Relaxed structures: BiS2

In BiS2, a fraction x of the S atoms was replaced by Te. Every composition used one cell of 12 atoms with 8 of these sites, and the atoms and the lattice relaxed.

BiS2 (P-1), relaxed in PBEsol (our DFT code):
{"group": "P-1", "cell": {"a": 4.033, "b": 5.558, "c": 7.698, "alpha": 108.4, "beta": 104.99, "gamma": 90.11}, "sites": [["Bi", "2i", 0.1541, 0.104, 0.3051], ["S", "2i", 0.2137, 0.7146, 0.4304], ["S", "2i", 0.4741, 0.1616, 0.9546]]}

BiS2 (P-1), relaxed in r2SCAN (our DFT code):
{"group": "P-1", "cell": {"a": 4.07, "b": 5.715, "c": 7.884, "alpha": 108.16, "beta": 104.95, "gamma": 90.08}, "sites": [["Bi", "2i", 0.1555, 0.0992, 0.3107], ["S", "2i", 0.2127, 0.7205, 0.4266], ["S", "2i", 0.473, 0.148, 0.9458]]}

BiS2 (P-1), relaxed in LDA (CP2K):
{"group": "P-1", "cell": {"a": 4.013, "b": 5.497, "c": 7.739, "alpha": 108.64, "beta": 104.94, "gamma": 90.24}, "sites": [["Bi", "2i", 0.1543, 0.1008, 0.3056], ["S", "2i", 0.2122, 0.7106, 0.4294], ["S", "2i", 0.4757, 0.1614, 0.9537]]}

Bi2TeS3 (P1), relaxed in r2SCAN (our DFT code):
12
Lattice="-4.1798 -6.1404 -0.0537 4.1289 -5.7903 0.0136 -1.9943 3.2345 7.4677" pbc="T T T"
Te 2.07 -7.29 0.244
S -2.049 -7.041 0.497
Bi -0.019 -6.218 2.301
Bi -0.005 -0.275 2.305
S 0.014 -8.641 3.181
S 0.124 -2.691 3.221
S -2.115 0.126 4.184
Te -2.177 -5.692 4.485
Bi -1.998 -8.523 5.075
Bi -1.975 -2.282 5.078
S -4.159 -1.93 7.037
S 0.018 -1.721 6.959

BiTeS (P1), relaxed in PBEsol (our DFT code):
12
Lattice="-2.6842 -5.2896 0.3311 5.3903 -6.8791 -0.4376 -3.4515 3.7693 8.0779" pbc="T T T"
S 3.066 -7.181 0.489
S -0.972 -6.386 0.873
Bi 1.357 -6.249 2.54
Bi -2.68 -5.454 2.924
Te 1.018 -9.122 2.963
Te -0.335 -3.038 3.016
S -0.509 -5.827 4.712
S -1.862 0.257 4.765
Bi 1.927 -3.013 5.133
Bi -2.11 -2.219 5.517
Te 0.332 -1.48 7.257
Te -3.705 -0.685 7.642

BiTeS (P1), relaxed in r2SCAN (our DFT code):
12
Lattice="-2.7715 -5.5427 0.2232 5.4913 -7.1816 -0.4696 -3.4076 4.0464 8.2568" pbc="T T T"
S 3.275 -7.497 0.445
S -0.857 -6.678 0.791
Bi 1.4 -6.607 2.504
Bi 0.04 -0.244 2.628
Te 1.02 -9.42 3.008
Te -0.34 -3.058 3.132
S -0.421 -6.096 4.63
S -1.781 0.266 4.754
Bi 1.974 -2.957 5.244
Bi -2.158 -2.138 5.591
Te 0.312 -1.457 7.383
Te -3.82 -0.637 7.729

BiTeS (P1), relaxed in LDA (CP2K):
12
Lattice="-2.6816 -5.2657 0.3498 5.3837 -6.842 -0.3761 -3.4193 3.704 7.9959" pbc="T T T"
S 3.101 -7.177 0.505
S -0.932 -6.389 0.868
Bi 1.373 -6.277 2.551
Bi -2.66 -5.489 2.914
Te 1.022 -9.108 3.021
Te -0.329 -3.054 3.034
S -0.481 -5.806 4.715
S -1.832 0.248 4.728
Bi 1.929 -3.005 5.143
Bi -2.103 -2.217 5.506
Te 0.322 -1.469 7.234
Te -3.711 -0.681 7.597

Bi2Te3S (P1), relaxed in PBEsol (our DFT code):
12
Lattice="-2.5306 -5.478 0.4931 5.6727 -7.4106 -0.3963 -3.6469 3.9276 8.1228" pbc="T T T"
Te 3.166 -8.019 0.412
Te -0.936 -7.052 0.857
Bi 1.576 -6.541 2.627
Bi -2.526 -5.575 3.072
Te -0.241 -3.007 3.131
Te 1.33 -9.451 3.179
Te -0.19 -5.827 5.139
Te -1.761 0.617 5.091
Bi 2.023 -3.229 5.246
Bi -2.079 -2.263 5.69
S 0.356 -2.193 7.214
S -3.745 -1.227 7.659

Bi2Te3S (P1), relaxed in r2SCAN (our DFT code):
12
Lattice="-2.453 -5.8433 0.3815 5.8839 -8.1114 -0.6259 -3.8198 4.5089 8.3705" pbc="T T T"
Te 3.394 -8.657 0.134
Te -0.775 -7.523 0.638
Bi 1.793 -7.25 2.435
Bi -2.375 -6.116 2.939
Te 1.321 -10.047 3.159
Te -0.395 -3.069 3.281
Te 0.058 -6.271 4.931
Te -1.657 0.706 5.054
Bi -0.448 -9.048 5.657
Bi -2.163 -2.071 5.779
S 0.314 -2.153 7.314
S -3.854 -1.019 7.817

Bi2Te3S (P1), relaxed in LDA (CP2K):
12
Lattice="-2.481 -5.4971 0.5444 5.6996 -7.493 -0.3567 -3.6919 3.9112 8.0354" pbc="T T T"
Te 3.201 -8.118 0.417
Te -0.89 -7.121 0.868
Bi 1.602 -6.675 2.64
Bi -2.488 -5.677 3.09
Te -0.272 -3.064 3.137
Te 1.337 -9.559 3.231
Te -1.737 0.603 5.045
Te -0.127 -5.892 5.138
Bi -2.075 -2.245 5.67
Bi -0.466 -8.741 5.764
S 0.343 -2.24 7.216
S -3.748 -1.242 7.667

BiTe2 (P-1), relaxed in PBEsol (our DFT code):
{"group": "P-1", "cell": {"a": 4.344, "b": 6.097, "c": 8.322, "alpha": 101.53, "beta": 99.67, "gamma": 101.47}, "sites": [["Bi", "2i", 0.0883, 0.2182, 0.328], ["Te", "2i", 0.3098, 0.7212, 0.3846], ["Te", "2i", 0.4952, 0.7666, 0.9441]]}
